Relaxed structures: CaAu2P

In CaAu2P, every Au atom was replaced by Cu, Zn or Ag. Each began in the structure of CaAu2P, and the atoms and the lattice relaxed within its symmetry.

CaAu2P (Cm), relaxed in rev-vdW-DF2 (VASP):
{"group": "Cm", "cell": {"a": 9.962, "b": 4.325, "c": 4.329, "beta": 111.24}, "sites": [["Au", "2a", 0.1459, 0.5, 0.6466], ["Au", "2a", 0.3516, 0, 0.3597], ["Ca", "2a", 0.5, 0.5, 0.9865], ["P", "2a", 0.2497, 0.5, 0.2308]]}

CaAu2P (Cm), relaxed in r2SCAN (our DFT code):
{"group": "Cm", "cell": {"a": 10.066, "b": 4.322, "c": 4.323, "beta": 112.42}, "sites": [["Au", "2a", 0.1462, 0.5, 0.6457], ["Au", "2a", 0.3519, 0, 0.3538], ["Ca", "2a", 0.4996, 0.5, 0.9885], ["P", "2a", 0.2495, 0.5, 0.2357]]}

CaAu2P (Cm), relaxed in TM (VASP):
{"group": "Cm", "cell": {"a": 9.934, "b": 4.305, "c": 4.309, "beta": 112.44}, "sites": [["Au", "2a", 0.1476, 0.5, 0.643], ["Au", "2a", 0.3501, 0, 0.3597], ["Ca", "2a", 0, 0, 0.9895], ["P", "2a", 0.2495, 0.5, 0.2315]]}

CaAu2P (Cm), relaxed in HISS (our DFT code):
{"group": "Cm", "cell": {"a": 10.007, "b": 4.33, "c": 4.336, "beta": 111.91}, "sites": [["Au", "2a", 0.1481, 0.5, 0.647], ["Au", "2a", 0.3498, 0, 0.3564], ["Ca", "2a", 0.4998, 0.5, 0.9878], ["P", "2a", 0.2496, 0.5, 0.2324]]}

CaAu2P (Cm), relaxed in HSE06 (our DFT code):
{"group": "Cm", "cell": {"a": 10.016, "b": 4.336, "c": 4.342, "beta": 111.7}, "sites": [["Au", "2a", 0.1471, 0.5, 0.6462], ["Au", "2a", 0.3507, 0, 0.3583], ["Ca", "2a", 0.4998, 0.5, 0.9878], ["P", "2a", 0.2496, 0.5, 0.2314]]}

CaAu2P (Cm), relaxed in LDA (SIESTA):
{"group": "Cm", "cell": {"a": 9.859, "b": 4.265, "c": 4.268, "beta": 112.33}, "sites": [["Au", "2a", 0.1461, 0.5, 0.6426], ["Au", "2a", 0.3517, 0, 0.3604], ["Ca", "2a", 0.4998, 0.5, 0.9887], ["P", "2a", 0.2496, 0.5, 0.232]]}

CaCu2P (started in I-4m2), relaxed in r2SCAN (our DFT code):
{"group": "Cm", "cell": {"a": 9.624, "b": 4.074, "c": 4.074, "beta": 115.01}, "sites": [["Ca", "2a", 0.4993, 0.5, 0.0051], ["Cu", "2a", 0.1414, 0.5, 0.6473], ["Cu", "2a", 0.3572, 0, 0.3633], ["P", "2a", 0.2493, 0.5, 0.255]]}

CaCu2P (started in I-4m2), relaxed in HISS (our DFT code):
{"group": "Cm", "cell": {"a": 9.674, "b": 4.121, "c": 4.121, "beta": 115.19}, "sites": [["Ca", "2a", 0.0007, 0, 0.0066], ["Cu", "2a", 0.1472, 0.5, 0.6528], ["Cu", "2a", 0.3542, 0, 0.3601], ["P", "2a", 0.2507, 0, 0.7567]]}

CaCu2P (started in I-4m2), relaxed in LDA (SIESTA):
{"group": "Cm", "cell": {"a": 9.416, "b": 4.012, "c": 4.011, "beta": 115.18}, "sites": [["Ca", "2a", 0.0007, 0, 0.0067], ["Cu", "2a", 0.1412, 0.5, 0.6469], ["Cu", "2a", 0.3602, 0, 0.366], ["P", "2a", 0.2507, 0, 0.7567]]}

CaZn2P (Cm), unstable to distortion according to a learned potential, relaxed in HISS (our DFT code):
{"group": "Cm", "cell": {"a": 10.488, "b": 4.088, "c": 4.11, "beta": 110.49}, "sites": [["Ca", "2a", 0.0015, 0, 0.0025], ["P", "2a", 0.2485, 0.5, 0.2265], ["Zn", "2a", 0.1273, 0.5, 0.6171], ["Zn", "2a", 0.3699, 0, 0.3777]]}

CaZn2P (Cm), unstable to distortion according to a learned potential, relaxed in LDA (SIESTA):
{"group": "Cm", "cell": {"a": 10.108, "b": 3.985, "c": 4.016, "beta": 110.14}, "sites": [["Ca", "2a", 0.0017, 0, 0.0016], ["P", "2a", 0.2486, 0.5, 0.22], ["Zn", "2a", 0.1258, 0.5, 0.6127], ["Zn", "2a", 0.3711, 0, 0.3894]]}

CaAg2P (Cm), relaxed in rev-vdW-DF2 (VASP):
{"group": "Cm", "cell": {"a": 9.444, "b": 4.262, "c": 4.57, "beta": 106.32}, "sites": [["Ag", "2a", 0.1498, 0.5, 0.6223], ["Ag", "2a", 0.3474, 0, 0.4261], ["Ca", "2a", 0.0095, 0, 0.0005], ["P", "2a", 0.2404, 0.5, 0.1747]]}

CaAg2P (Cm), relaxed in r2SCAN (our DFT code):
{"group": "Cm", "cell": {"a": 9.576, "b": 4.308, "c": 4.531, "beta": 107.18}, "sites": [["Ag", "2a", 0.1478, 0.5, 0.6269], ["Ag", "2a", 0.3492, 0, 0.4115], ["Ca", "2a", 0.0078, 0, 0.9994], ["P", "2a", 0.2424, 0.5, 0.1858]]}

CaAg2P (Cm), relaxed in HISS (our DFT code):
{"group": "Cm", "cell": {"a": 9.518, "b": 4.316, "c": 4.619, "beta": 105.94}, "sites": [["Ag", "2a", 0.152, 0.5, 0.6287], ["Ag", "2a", 0.347, 0, 0.4107], ["Ca", "2a", 0.0098, 0, 0.0072], ["P", "2a", 0.2383, 0.5, 0.1771]]}

CaAg2P (Cm), relaxed in HSE06 (our DFT code):
{"group": "Cm", "cell": {"a": 9.573, "b": 4.319, "c": 4.593, "beta": 106.45}, "sites": [["Ag", "2a", 0.1504, 0.5, 0.6284], ["Ag", "2a", 0.3482, 0, 0.4099], ["Ca", "2a", 0.0089, 0, 0.0047], ["P", "2a", 0.2397, 0.5, 0.1806]]}

CaAg2P (Cm), relaxed in LDA (SIESTA):
{"group": "Cm", "cell": {"a": 9.385, "b": 4.225, "c": 4.425, "beta": 107.94}, "sites": [["Ag", "2a", 0.1469, 0.5, 0.6208], ["Ag", "2a", 0.3469, 0, 0.4239], ["Ca", "2a", 0.0075, 0, 0.993], ["P", "2a", 0.2459, 0.5, 0.186]]}

CaZn2P (Cm), held on the lattice of CaAu2P, relaxed in PBEsol (our DFT code):
{"group": "Cm", "cell": {"a": 9.944, "b": 4.297, "c": 4.298, "beta": 112.33}, "sites": [["Ca", "2a", 0.0011, 0, 0.9978], ["P", "2a", 0.2491, 0.5, 0.2226], ["Zn", "2a", 0.1307, 0.5, 0.6164], ["Zn", "2a", 0.3662, 0, 0.3868]]}

CaZn2P (Cm), held on the lattice of CaAu2P, relaxed in rev-vdW-DF2 (VASP):
{"group": "Cm", "cell": {"a": 9.961, "b": 4.324, "c": 4.33, "beta": 111.2}, "sites": [["Ca", "2a", 0.0034, 0, 0.0004], ["P", "2a", 0.2489, 0.5, 0.2109], ["Zn", "2a", 0.1294, 0.5, 0.6098], ["Zn", "2a", 0.3655, 0, 0.4027]]}

CaZn2P (Cm), held on the lattice of CaAu2P, relaxed in r2SCAN (our DFT code):
{"group": "Cm", "cell": {"a": 10.066, "b": 4.321, "c": 4.323, "beta": 112.4}, "sites": [["Ca", "2a", 0.001, 0, 0.9977], ["P", "2a", 0.249, 0.5, 0.225], ["Zn", "2a", 0.1297, 0.5, 0.6171], ["Zn", "2a", 0.3675, 0, 0.384]]}

CaZn2P (Cm), held on the lattice of CaAu2P, relaxed in HISS (our DFT code):
{"group": "Cm", "cell": {"a": 10.006, "b": 4.331, "c": 4.335, "beta": 111.89}, "sites": [["Ca", "2a", 0.0021, 0, 0.0005], ["P", "2a", 0.2488, 0.5, 0.2199], ["Zn", "2a", 0.1306, 0.5, 0.6168], ["Zn", "2a", 0.3657, 0, 0.3866]]}

CaZn2P (Cm), held on the lattice of CaAu2P, relaxed in HSE06 (our DFT code):
{"group": "Cm", "cell": {"a": 10.014, "b": 4.336, "c": 4.342, "beta": 111.67}, "sites": [["Ca", "2a", 0.0023, 0, 0.0006], ["P", "2a", 0.2488, 0.5, 0.2172], ["Zn", "2a", 0.1307, 0.5, 0.6151], ["Zn", "2a", 0.3654, 0, 0.3908]]}

CaZn2P (Cm), held on the lattice of CaAu2P, relaxed in LDA (SIESTA):
{"group": "Cm", "cell": {"a": 9.856, "b": 4.266, "c": 4.269, "beta": 112.31}, "sites": [["Ca", "2a", 0.002, 0, 0.9993], ["P", "2a", 0.2493, 0.5, 0.215], ["Zn", "2a", 0.1297, 0.5, 0.6101], ["Zn", "2a", 0.3661, 0, 0.3993]]}
